Relaxed structures: VO2

One point defect at a time was put into VO2: V vacancy; O interstitial; H interstitial. The perfect cell has 24 atoms. Its lattice was held, and the atoms relaxed.

A neutral H interstitial in VO2 (P42/mnm), 24-atom cell, spin-polarized, relaxed in PBEsol (Quantum ESPRESSO):
25
Lattice="-3.7626 4.5384 2.5377 -3.7626 -4.5384 2.5377 3.136 -4.5384 4.6496" pbc="T T T"
O -0.345 -1.415 1.992
O -2.988 -1.025 2.102
O -3.016 3.508 2.098
O -1.777 -3.345 2.958
O -1.767 1.299 2.951
O -4.476 -3.651 3.106
O -4.449 0.869 3.072
V -0.266 -2.377 3.631
V -2.806 -0.008 3.652
V -2.994 -4.62 3.778
V -5.598 2.161 3.842
O -1.445 -5.569 4.428
O -1.438 -1.025 4.4
O -4.188 -1.253 4.584
H -4.711 -0.469 4.936
O -0.264 -3.311 5.3
O -2.926 -3.651 5.404
O -2.884 0.869 5.392
V 1.189 -2.371 5.883
V -1.403 -4.629 6.078
V -1.395 -0.091 6.091
V -4.005 -2.371 6.299
O -2.531 -5.933 6.841
O -2.525 -1.395 6.851
O -4.009 -3.311 7.864
